Mn3Al3Si2Ge (Fmm2)

This crystal was derived from MnAlSi (I4mm) by replacing 33.3% of the Si by Ge in an ordered pattern.

The geometry is from r2SCAN (VASP, 500 eV cutoff) under symmetry constraints. Single-point runs followed with the hybrid HSE06 (VASP). Values from PBEsol (VASP) follow a separate relaxation.

Computing times, on virtual CPUs of a shared Intel Xeon server
Method | k-points | One run
r2SCAN (VASP) | 7×7×7 | not given
r2SCAN (GPAW) | 7×7×7 | 13 min on 2 CPUs
PBEsol (VASP) | 7×7×7 | not given
TM (VASP) | 7×7×7 | not given
SCAN (GPAW) | 7×7×7 | 13 min on 2 CPUs
TPSSh (VASP) | 4×4×4 | not given
HSE06 (VASP) | 4×4×4 | not given
RPA@r2SCAN (VASP) | n/a | not given
One run is the wall time to compute the 9-atom cell from scratch, at fixed geometry with those k-points, plus any analysis of its bands, orbitals and charges, which differs between methods. The RPA's time for a cell covers about twenty starts of its program, on the primitive cell and several k-meshes, which count as one run.

The properties listed below are for a state with no moment on Mn. The formation energy's elemental references include antiferromagnetic fcc Mn.

The crystal is orthorhombic (Fmm2). Its primitive cell in extended XYZ format, in Å:
9
Lattice="-3.0317 -3.0317 0 1.5159 1.5159 3.9692 -3.0315 6.0632 0" pbc="T T T"
Al -0.02 0.02 2.597
Al -3.032 3.032 2.603
Al -3.012 -0.02 2.597
Ge -4.547 1.516 1.173
Si -1.512 1.512 1.119
Si -1.52 -1.512 1.119
Mn -1.527 -1.504 3.952
Mn -1.516 4.547 3.95
Mn -1.504 1.504 3.952

Band gap (eV): r2SCAN gives 0.80, HSE06 gives 1.99, PBEsol gives 0.41
Formation energy (eV/atom): r2SCAN gives −0.211, PBEsol gives −0.399
Volume per atom (Å³): r2SCAN gives 12.16, PBEsol gives 12.19
Bulk modulus (GPa): r2SCAN gives 181, PBEsol gives 176
Shear modulus (GPa): r2SCAN gives 144, PBEsol gives 136
Debye temperature from elasticity (K): r2SCAN gives 719, PBEsol gives 699

In r2SCAN the gap is indirect; the valence edge is mainly Mn d; the conduction edge is mainly Mn d. The machine-learned potential SevenNet-0 disagrees on the shear modulus, giving 52 GPa.

At 0 K, PBEsol finds no imaginary vibration at the zone centre. Its r2SCAN energy of mixing from MnAlSi and MnAlGe in the I4mm structure is +8 meV/atom. The RPA's numerical error is about 5 meV per atom in a crystal with a clear gap and 15 in one without, or at times three times that, so it doesn't resolve smaller differences. Its formation energies count from magnetic elements whose own energies can be 0.1 to 0.2 eV per atom off. In RPA@r2SCAN (VASP), at the r2SCAN geometry, this crystal's formation energy from the elements is −0.298 eV/atom, and its energy of mixing from MnAlSi and MnAlGe in the I4mm structure is 6.6 meV/atom.